Monoclinic Ba3SrCrO6 from first principles

The starting structure is that of Ba4PdO6 (R-3c), with Pd replaced by Cr, and the Ba on one of its sites replaced by Sr.

Method
VASP relaxed the atoms and the lattice in PBE+U, with PBE PAW potentials (O, Cr_pv, Sr_sv, Ba_sv_GW), a 520 eV cutoff, Gaussian smearing of 0.05 eV, U = 3.7 eV on Cr d and 3×3×3 k-points along the computed cell's own vectors. r2SCAN was run once at that geometry, with no U, from the same starting spins. Its potential for Cr has the 3p shell in the core. The spins are collinear and spin–orbit coupling is left out, so no moment has an orbital part. An atom's moment is the part within a sphere round it, so the atoms' moments needn't add up to the cell's. In a test, such moments on V to Ni lay typically 0.2 to 0.4 μB from measured ordered moments. In a test, a search of spin orders like the one below ended with antiparallel spins for three in four known antiferromagnets, and with parallel ones for seven in eight ferromagnets.

Computing times, on virtual CPUs of a shared server
Method | k-points | Work | Runs | Total CPU time
PBE+U (VASP) | 3×3×3 | 1 cell of 22 atoms, relaxed | 16 | 14 h
r2SCAN (VASP) | 3×3×3 | 1 cell of 22 atoms, fixed geometry | 1 | 86 min
A total includes any relaxation, mostly from another method's geometry, and further runs for band edges, spin states, other properties or references, whose cells and meshes can differ.

The relaxed crystal lies within 0.1 Å of the higher symmetry R-3c. In a test of crystals so near a higher symmetry, about one in twenty had stopped over 1 meV per atom short of its minimum. The PBE+U formation energy is against the pure elements, each relaxed by the same method but with no U on Cr. It includes the fitted corrections of Wang et al. (2021) that the Materials Project uses: −0.687 eV for each O and −1.999 eV for each Cr. In a test on known compounds, such values lay typically 0.05 eV per atom from measured enthalpies, and over 0.18 in one case of ten. It doesn't show whether the crystal is stable against other compounds.

Structure
The crystal is monoclinic, C2/c (No. 15), with a = 10.067 Å, b = 10.263 Å, c = 7.186 Å, β = 91.8°. These and the sites are of the conventional cell, and the computed one has 22 atoms.

Element | Site | Position | Spin moment in PBE+U (μB) | Spin moment in r2SCAN (μB)
O | 8f | 0.0730, 0.1546, 0.0511 | −0.01 | 0.01
O | 8f | 0.2618, 0.3129, 0.2606 | −0.04 | −0.04
O | 8f | 0.3540, 0.0929, 0.0761 | −0.04 | −0.03
Cr | 4c | 1/4, 1/4, 0 | 2.13 | 2.05
Sr | 4e | 0, 0.7493, 1/4 | 0.00 | 0.00
Ba | 8f | 0.1787, 0.0667, 0.3841 | 0.00 | 0.00
Ba | 4e | 0, 0.3827, 1/4 | 0.00 | 0.00

Results
Net spin moment of the 22-atom cell: PBE+U gives 4.00 μB, r2SCAN gives 4.00 μB
Formation energy: PBE+U gives −2.806 eV/atom
Volume: PBE+U gives 16.87 Å³ per atom

In PBE+U the state given has parallel spins, and a gap at the computed k-points. Its spins started with sizes of 4 μB on Cr. The crystal was first relaxed from a start with parallel spins, and one other pattern of signs was then tried at that geometry. The first state was taken further. The other had antiparallel spins that cancel, and lay 50 meV per atom of Cr above it. An order that wasn't tried may lie lower. While the symmetry was kept, the lowest of these states had partly filled d levels and no gap. So it was relaxed again with no symmetry, which lets the d orbitals fill otherwise. That lowered it by 27 meV per atom, and gave the structure and values here. The orders weren't compared again. Any distortions of under 0.02 Å were then averaged out. The crystal started in the space group R-3c and ended in C2/c. That change may belong to this one state at 0 K, and need not be seen in a sample.